Relaxed structures: Cs4LiFeBr8

One point defect at a time was put into Cs4LiFeBr8: Br vacancy (next to 1 Li); Br vacancy (next to 1 Fe); Cs vacancy. The perfect cell has 28 atoms. Its lattice was held, and the atoms relaxed.

A neutral Br vacancy (next to 1 Li) in Cs4LiFeBr8 (P4/mmm), 28-atom cell, spin-polarized, relaxed in PBEsol (GPAW):
{"group": "Imm2", "cell": {"a": 11.274, "b": 18.765, "c": 11.274}, "sites": [["Br", "2a", 0, 0, 0.2318], ["Br", "2a", 0, 0, 0.757], ["Br", "2b", 0, 0.5, 0.7316], ["Br", "4c", 0.1999, 0.5, 0.021], ["Br", "4c", 0.2311, 0, 0.9927], ["Br", "4d", 0, 0.2622, 0.7928], ["Br", "4d", 0, 0.2641, 0.2204], ["Br", "8e", 0.2134, 0.2453, 0.0061], ["Cs", "8e", 0.2333, 0.1208, 0.7525], ["Cs", "8e", 0.2468, 0.1125, 0.2512], ["Fe", "4d", 0, 0.2548, 0.0071], ["Li", "2a", 0, 0, 0.9951], ["Li", "2b", 0, 0.5, 0.9451]]}

A neutral Cs vacancy in Cs4LiFeBr8 (P4/mmm), 28-atom cell, spin-polarized, relaxed in PBEsol (GPAW):
{"group": "Fmm2", "cell": {"a": 15.944, "b": 15.944, "c": 18.765}, "sites": [["Br", "16e", 0.1032, 0.1537, 0.2479], ["Br", "16e", 0.1037, 0.1388, 0.7492], ["Br", "16e", 0.1158, 0.1429, 0.5017], ["Br", "16e", 0.117, 0.1303, 0.0021], ["Cs", "4a", 0, 0, 0.1198], ["Cs", "4a", 0, 0, 0.5998], ["Cs", "4a", 0, 0, 0.8872], ["Cs", "8b", 0.25, 0.25, 0.1159], ["Cs", "8b", 0.25, 0.25, 0.3864], ["Fe", "8c", 0, 0.2432, 0.7482], ["Li", "8c", 0, 0.2458, 0.0004]]}
